Crystal record: Sc6Zn6SnGe2 (C2/m)

This crystal was built from Sc2Zn2Sn (Cmmm) by replacing 66.7% of the Sn by Si in an ordered pattern, then replacing Si by Ge.

How was it computed?
Structure relaxed by r2SCAN in the program VASP. Relaxed separately: PBEsol (VASP) and the machine-learned potential SevenNet-l3i5.

Computing times, on virtual CPUs of a shared Intel Xeon server
Method | k-points | One run
r2SCAN (VASP) | 6×5×5 | 5.1 min on 16 CPUs
PBEsol (VASP) | 6×5×5 | 3 min on 8 CPUs
SevenNet-l3i5 | n/a | under 1 s on 1 CPU
One run is the wall time to compute the 15-atom cell from scratch, at fixed geometry with those k-points, plus any analysis of its bands, orbitals and charges, which differs between methods.

The density of states is a broadened average over interpolated bands, and can be 20% or more from the value at the Fermi level itself.

Where are the atoms?
The crystal is monoclinic, C2/m (No. 12), with a = 7.730 Å, b = 13.256 Å, c = 5.322 Å, β = 94.4°. Its sites are Sc 4h (0, 0.1201, 1/2), 8j (0.341, 0.1167, 0.179); Zn 8j (0.178, 0.2981, 0.322), 4g (0, 0.2055, 0); Ge 4i (0.674, 0, 0.324); Sn 2a (0, 0, 0).

What does the calculation predict?
Property | Method and value
Formation energy (eV/atom) | r2SCAN gives −0.490, PBEsol gives −0.490, SevenNet-l3i5 gives −0.512
Volume per atom (Å³) | r2SCAN gives 18.13, PBEsol gives 17.60, SevenNet-l3i5 gives 18.06
Bulk modulus (GPa) | SevenNet-l3i5 gives 88
Density of states within 0.4 eV of E_F (states/eV per atom) | r2SCAN gives 0.65, PBEsol gives 0.70

It has no band gap in r2SCAN, and the states at the Fermi level are mainly Sc d.

What is known of its stability?
At 0 K, SevenNet-l3i5 finds no imaginary vibration in a supercell of 30 atoms.